Crystal record: TaAuCu (P-6m2)

This crystal was built from TaNiCu (P-6m2) by replacing Ni by Au.

Structure relaxed by r2SCAN in a DFT program. Relaxed separately: the hybrid HSE06.

Computing times, on virtual CPUs of a shared AMD EPYC server
Method | k-points | One run
r2SCAN | 11×11×15 | 42 s on 1 CPU
r2SCAN+rVV10 | 11×11×15 | 26 s on 1 CPU
HSE06 | 9×9×12 | 40 s on 4 CPUs
One run is the wall time to compute the 3-atom cell from scratch, at fixed geometry with those k-points, plus any analysis of its bands, orbitals and charges, which differs between methods.

The plasma energy is the unscreened one, from the bands' slopes on the Fermi surface, which was sampled on a fine grid of its own, and not on the k-mesh. It is not the plasmon's energy, which is shifted by transitions between bands. Among metals that have been measured, Drude fits to optical data mostly come within 10% of such values for simple and noble metals. They are up to about 40% lower for transition metals and their compounds, and lower still for strongly correlated ones. The mean over directions is a root mean square, and can be far from the value in any one direction: here the values in the basal plane and along c differ by a factor of up to 2.4. Spin-orbit coupling can matter with Au and Ta: in tests on metals with 5d elements, it lowered the plasma energy by 5% typically and 17% at most. The resistivity is only the part that phonons cause in a perfect, ordered crystal, by the Boltzmann equation with harmonic phonons and no thermal expansion. In tests, half of 74 compounds measured 1.1 to 2 times r2SCAN's value, or 1.2 to 2.1 times PBEsol's, in part from their defects. A quarter measured more, carbides often several times as much, and a few about a third less than was computed. Spin-orbit coupling is left out, and can matter with Au or Ta: in tests with Ta, W, Re, Ir and Pt, leaving it out put the resistivity 4 to 36% low. The mean over directions is the inverse of the mean conductivity, and is near a polycrystal's value. HSE06 tends to make a metal's bands too wide and its moments too large, so a GGA is often nearer to measurement.

data_TaAuCu
_symmetry_space_group_name_H-M 'P-6m2'
_symmetry_Int_Tables_number 187
_cell_length_a 4.433
_cell_length_b 4.433
_cell_length_c 2.707
_cell_angle_alpha 90
_cell_angle_beta 90
_cell_angle_gamma 120
loop_
_atom_site_label
_atom_site_fract_x
_atom_site_fract_y
_atom_site_fract_z
Au1 0.3333 0.6667 0.5
Cu1 0.6667 0.3333 0.5
Ta1 0 0 0

At 0 K, r2SCAN finds no imaginary vibration in a supercell of 240 atoms.

Method | Formation energy (eV/atom) | Volume per atom (Å³) | Resistivity from phonons at 300 K (mean over directions), in μΩ cm | Drude plasma energy (mean over directions), in eV
r2SCAN | −0.029 | 15.35 | 15.3 | 4.88
HSE06 | −0.009 | 15.43 | n/a | n/a

It has no band gap in r2SCAN. It has none in HSE06 either.